Relaxed structures: CsMnF3

In CsMnF3, one Mn atom in 6 was replaced by Al or Cu. All runs used one cell of 30 atoms, in which the atoms and the lattice relaxed.

CsMnF3 (Pm-3m), spin-polarized, relaxed in r2SCAN (VASP):
{"group": "Pm-3m", "cell": {"a": 4.319}, "sites": [["Cs", "1a", 0, 0, 0], ["F", "3c", 0, 0.5, 0.5], ["Mn", "1b", 0.5, 0.5, 0.5]]}

Al substituting for Mn in CsMnF3 (Pm-3m), 1 in 6, spin-polarized, relaxed in r2SCAN (VASP):
{"group": "I4/mmm", "cell": {"a": 6.172, "c": 25.336}, "sites": [["Al", "2b", 0, 0, 0.5], ["Cs", "4d", 0, 0.5, 0.25], ["Cs", "8g", 0, 0.5, 0.0813], ["F", "4e", 0, 0, 0.0807], ["F", "4e", 0, 0, 0.2496], ["F", "4e", 0, 0, 0.4255], ["F", "8h", 0.2071, 0.2071, 0.5], ["F", "16m", 0.2484, 0.2484, 0.335], ["Mn", "2a", 0, 0, 0], ["Mn", "4e", 0, 0, 0.1656], ["Mn", "4e", 0, 0, 0.3347]]}

Al substituting for Mn in CsMnF3 (Pm-3m), 1 in 6, spin-polarized, relaxed in PBEsol (Quantum ESPRESSO):
{"group": "I4/mmm", "cell": {"a": 6.082, "c": 25.485}, "sites": [["Al", "2b", 0, 0, 0.5], ["Cs", "4d", 0, 0.5, 0.25], ["Cs", "8g", 0, 0.5, 0.0826], ["F", "4e", 0, 0, 0.0785], ["F", "4e", 0, 0, 0.249], ["F", "4e", 0, 0, 0.427], ["F", "8h", 0.2132, 0.2132, 0.5], ["F", "16m", 0.2486, 0.2486, 0.3352], ["Mn", "2a", 0, 0, 0], ["Mn", "4e", 0, 0, 0.1658], ["Mn", "4e", 0, 0, 0.3329]]}

Cu substituting for Mn in CsMnF3 (Pm-3m), 1 in 6, spin-polarized, relaxed in r2SCAN (VASP):
{"group": "I4/mmm", "cell": {"a": 6.101, "c": 25.585}, "sites": [["Cs", "4d", 0, 0.5, 0.25], ["Cs", "8g", 0, 0.5, 0.0814], ["Cu", "2a", 0, 0, 0], ["F", "4e", 0, 0, 0.0779], ["F", "4e", 0, 0, 0.2497], ["F", "4e", 0, 0, 0.4159], ["F", "8h", 0.2402, 0.2402, 0.5], ["F", "16m", 0.2478, 0.2478, 0.166], ["Mn", "2b", 0, 0, 0.5], ["Mn", "4e", 0, 0, 0.1649], ["Mn", "4e", 0, 0, 0.3336]]}

Cu substituting for Mn in CsMnF3 (Pm-3m), 1 in 6, spin-polarized, relaxed in PBEsol (Quantum ESPRESSO):
{"group": "I4/mmm", "cell": {"a": 6.096, "c": 25.383}, "sites": [["Cs", "4d", 0, 0.5, 0.25], ["Cs", "8g", 0, 0.5, 0.0822], ["Cu", "2b", 0, 0, 0.5], ["F", "4e", 0, 0, 0.0864], ["F", "4e", 0, 0, 0.2499], ["F", "4e", 0, 0, 0.4226], ["F", "8h", 0.2201, 0.2201, 0], ["F", "16m", 0.2471, 0.2471, 0.3337], ["Mn", "2a", 0, 0, 0], ["Mn", "4e", 0, 0, 0.1672], ["Mn", "4e", 0, 0, 0.3348]]}
